Relaxed structures: PtCoO2

Biaxial strain was applied to PtCoO2 in the (0001) plane. Positive strain is tensile. Indices refer to the conventional cell of the ordered crystal (R-3m). The atoms and the rest of the lattice relaxed, so that the only stress is the imposed one.

PtCoO2 (R-3m), -0.75% biaxial strain in the (0001) plane, relaxed in PBE (VASP):
{"group": "R-3m", "cell": {"a": 2.831, "c": 17.983}, "sites": [["Co", "3b", 0, 0, 0.5], ["O", "6c", 0, 0, 0.112], ["Pt", "3a", 0, 0, 0]]}

PtCoO2 (R-3m), -1.5% biaxial strain in the (0001) plane, relaxed in PBE (VASP):
{"group": "R-3m", "cell": {"a": 2.81, "c": 18.053}, "sites": [["Co", "3b", 0, 0, 0.5], ["O", "6c", 0, 0, 0.1117], ["Pt", "3a", 0, 0, 0]]}

PtCoO2 (R-3m), -2.25% biaxial strain in the (0001) plane, relaxed in PBE (VASP):
{"group": "R-3m", "cell": {"a": 2.788, "c": 18.126}, "sites": [["Co", "3b", 0, 0, 0.5], ["O", "6c", 0, 0, 0.1113], ["Pt", "3a", 0, 0, 0]]}

PtCoO2 (R-3m), -2.25% biaxial strain in the (0001) plane, other dimensions held, relaxed in PBE (VASP):
{"group": "R-3m", "cell": {"a": 2.788, "c": 17.915}, "sites": [["Co", "3b", 0, 0, 0.5], ["O", "6c", 0, 0, 0.1116], ["Pt", "3a", 0, 0, 0]]}
